Relaxed structures: NaLiSb2Se4

A uniaxial stress strained NaLiSb2Se4 along [001]. Positive strain is tensile. Indices refer to the conventional cell of the ordered crystal (Pmm2). The atoms and the rest of the lattice relaxed, so that the only stress is the imposed one.

NaLiSb2Se4 (Pmm2), relaxed in r2SCAN (our DFT code):
{"group": "Pmm2", "cell": {"a": 4.079, "b": 5.699, "c": 8.534}, "sites": [["Li", "1a", 0, 0, 0.0355], ["Na", "1d", 0.5, 0.5, 0.7499], ["Sb", "1a", 0, 0, 0.5161], ["Sb", "1d", 0.5, 0.5, 0.2295], ["Se", "1b", 0, 0.5, 0.0095], ["Se", "1b", 0, 0.5, 0.4886], ["Se", "1c", 0.5, 0, 0.2387], ["Se", "1c", 0.5, 0, 0.7322]]}

NaLiSb2Se4 (Pmm2), relaxed in PBE (our DFT code):
{"group": "Pmm2", "cell": {"a": 4.112, "b": 5.73, "c": 8.65}, "sites": [["Li", "1a", 0, 0, 0.0427], ["Na", "1d", 0.5, 0.5, 0.7496], ["Sb", "1a", 0, 0, 0.5141], ["Sb", "1d", 0.5, 0.5, 0.2301], ["Se", "1b", 0, 0.5, 0.0109], ["Se", "1b", 0, 0.5, 0.4847], ["Se", "1c", 0.5, 0, 0.2393], ["Se", "1c", 0.5, 0, 0.7286]]}

NaLiSb2Se4 (Pmm2), relaxed in PBEsol (VASP):
{"group": "Pmm2", "cell": {"a": 4.048, "b": 5.659, "c": 8.389}, "sites": [["Li", "1a", 0, 0, 0.022], ["Na", "1d", 0.5, 0.5, 0.7512], ["Sb", "1a", 0, 0, 0.5147], ["Sb", "1d", 0.5, 0.5, 0.2327], ["Se", "1b", 0, 0.5, 0.0091], ["Se", "1b", 0, 0.5, 0.4892], ["Se", "1c", 0.5, 0, 0.2423], ["Se", "1c", 0.5, 0, 0.7387]]}

NaLiSb2Se4 (Pmm2), -1% uniaxial strain along [001], relaxed in r2SCAN (our DFT code):
{"group": "Pmm2", "cell": {"a": 4.09, "b": 5.703, "c": 8.449}, "sites": [["Li", "1a", 0, 0, 0.0318], ["Na", "1d", 0.5, 0.5, 0.75], ["Sb", "1a", 0, 0, 0.5168], ["Sb", "1d", 0.5, 0.5, 0.2296], ["Se", "1b", 0, 0.5, 0.0086], ["Se", "1b", 0, 0.5, 0.4898], ["Se", "1c", 0.5, 0, 0.2386], ["Se", "1c", 0.5, 0, 0.7348]]}

NaLiSb2Se4 (Pmm2), -1% uniaxial strain along [001], relaxed in PBE (our DFT code):
{"group": "Pmm2", "cell": {"a": 4.121, "b": 5.735, "c": 8.564}, "sites": [["Li", "1a", 0, 0, 0.039], ["Na", "1d", 0.5, 0.5, 0.7494], ["Sb", "1a", 0, 0, 0.5149], ["Sb", "1d", 0.5, 0.5, 0.2301], ["Se", "1b", 0, 0.5, 0.0098], ["Se", "1b", 0, 0.5, 0.486], ["Se", "1c", 0.5, 0, 0.2392], ["Se", "1c", 0.5, 0, 0.7315]]}

NaLiSb2Se4 (Pmm2), +1% uniaxial strain along [001], relaxed in r2SCAN (our DFT code):
{"group": "Pmm2", "cell": {"a": 4.07, "b": 5.694, "c": 8.619}, "sites": [["Li", "1a", 0, 0, 0.039], ["Na", "1d", 0.5, 0.5, 0.75], ["Sb", "1a", 0, 0, 0.5153], ["Sb", "1d", 0.5, 0.5, 0.2296], ["Se", "1b", 0, 0.5, 0.0107], ["Se", "1b", 0, 0.5, 0.4874], ["Se", "1c", 0.5, 0, 0.2387], ["Se", "1c", 0.5, 0, 0.7293]]}

NaLiSb2Se4 (Pmm2), +1% uniaxial strain along [001], relaxed in PBE (our DFT code):
{"group": "Pmm2", "cell": {"a": 4.105, "b": 5.724, "c": 8.737}, "sites": [["Li", "1a", 0, 0, 0.0466], ["Na", "1d", 0.5, 0.5, 0.7497], ["Sb", "1a", 0, 0, 0.5131], ["Sb", "1d", 0.5, 0.5, 0.2301], ["Se", "1b", 0, 0.5, 0.0121], ["Se", "1b", 0, 0.5, 0.4833], ["Se", "1c", 0.5, 0, 0.2396], ["Se", "1c", 0.5, 0, 0.7255]]}

NaLiSb2Se4 (Pmm2), +2% uniaxial strain along [001], relaxed in r2SCAN (our DFT code):
{"group": "Pmm2", "cell": {"a": 4.062, "b": 5.689, "c": 8.705}, "sites": [["Li", "1a", 0, 0, 0.0427], ["Na", "1d", 0.5, 0.5, 0.75], ["Sb", "1a", 0, 0, 0.5145], ["Sb", "1d", 0.5, 0.5, 0.2296], ["Se", "1b", 0, 0.5, 0.0118], ["Se", "1b", 0, 0.5, 0.4861], ["Se", "1c", 0.5, 0, 0.2389], ["Se", "1c", 0.5, 0, 0.7265]]}

NaLiSb2Se4 (Pmm2), +2% uniaxial strain along [001], relaxed in PBE (our DFT code):
{"group": "Pmm2", "cell": {"a": 4.098, "b": 5.718, "c": 8.824}, "sites": [["Li", "1a", 0, 0, 0.0504], ["Na", "1d", 0.5, 0.5, 0.75], ["Sb", "1a", 0, 0, 0.512], ["Sb", "1d", 0.5, 0.5, 0.2301], ["Se", "1b", 0, 0.5, 0.0133], ["Se", "1b", 0, 0.5, 0.4818], ["Se", "1c", 0.5, 0, 0.2399], ["Se", "1c", 0.5, 0, 0.7223]]}

NaLiSb2Se4 (Pmm2), +2% uniaxial strain along [001], relaxed in PBEsol (VASP):
{"group": "Pmm2", "cell": {"a": 4.027, "b": 5.649, "c": 8.556}, "sites": [["Li", "1a", 0, 0, 0.0296], ["Na", "1d", 0.5, 0.5, 0.7515], ["Sb", "1a", 0, 0, 0.5132], ["Sb", "1d", 0.5, 0.5, 0.2326], ["Se", "1b", 0, 0.5, 0.0111], ["Se", "1b", 0, 0.5, 0.4866], ["Se", "1c", 0.5, 0, 0.2424], ["Se", "1c", 0.5, 0, 0.7329]]}

NaLiSb2Se4 (Pmm2), +2% uniaxial strain along [001], other dimensions held, relaxed in r2SCAN (our DFT code):
{"group": "Pmm2", "cell": {"a": 4.079, "b": 5.699, "c": 8.705}, "sites": [["Li", "1a", 0, 0, 0.0439], ["Na", "1d", 0.5, 0.5, 0.75], ["Sb", "1a", 0, 0, 0.5142], ["Sb", "1d", 0.5, 0.5, 0.2296], ["Se", "1b", 0, 0.5, 0.0123], ["Se", "1b", 0, 0.5, 0.4857], ["Se", "1c", 0.5, 0, 0.239], ["Se", "1c", 0.5, 0, 0.7254]]}

NaLiSb2Se4 (Pmm2), +2% uniaxial strain along [001], other dimensions held, relaxed in PBE (our DFT code):
{"group": "Pmm2", "cell": {"a": 4.112, "b": 5.729, "c": 8.824}, "sites": [["Li", "1a", 0, 0, 0.0514], ["Na", "1d", 0.5, 0.5, 0.75], ["Sb", "1a", 0, 0, 0.5117], ["Sb", "1d", 0.5, 0.5, 0.2303], ["Se", "1b", 0, 0.5, 0.0138], ["Se", "1b", 0, 0.5, 0.4815], ["Se", "1c", 0.5, 0, 0.2399], ["Se", "1c", 0.5, 0, 0.7214]]}
